Computed properties of WCrN (P4/nmm)

This crystal was derived from NbCrN (P4/nmm) by replacing Nb by W.

VASP relaxed the cell in PBE, with PBE PAW potentials (N, Cr_pv, W_sv), a 520 eV cutoff, Gaussian smearing of 0.1 eV. That geometry also served for rSCAN (VASP). A copy was also relaxed with the machine-learned potential MACE-MPA-0.

Computing times, on virtual CPUs of a shared server
Method | k-points | One run
PBE (VASP) | 12×12×5 | 1.8 min on 1 CPU
rSCAN (VASP) | 12×12×5 | 5.1 min on 1 CPU
MACE-MPA-0 | n/a | under 1 s on 1 CPU
One run is the wall time to compute the 6-atom cell from scratch, at fixed geometry with those k-points, plus any analysis of its bands, orbitals and charges, which differs between methods.

A machine-learned potential finds that this structure, once disturbed, distorts and gains at least 6 meV per atom. The density of states is a broadened average over interpolated bands, and can be 20% or more from the value at the Fermi level itself. The properties listed below are for a state with no moment on Cr.

The crystal is tetragonal (P4/nmm). Its primitive cell in extended XYZ format, in Å:
6
Lattice="2.9729 0 0 0 2.9729 0 0 0 7.3349" pbc="T T T"
N 0 1.486 0.936
N 1.486 0 6.399
Cr 0 1.486 2.972
Cr 1.486 0 4.363
W 1.486 0 1.335
W 0 1.486 6

At 0 K, MACE-MPA-0 finds no imaginary vibration in a supercell of 24 atoms.

Formation energy (eV/atom): PBE gives −0.149, MACE-MPA-0 gives −0.222
Volume per atom (Å³): PBE gives 10.80, MACE-MPA-0 gives 10.93
Bulk modulus (GPa): MACE-MPA-0 gives 236
Density of states at E_F (states/eV per atom): PBE gives 0.52, rSCAN gives 0.45

It has no band gap in PBE, and the states at the Fermi level are mainly Cr d and W d.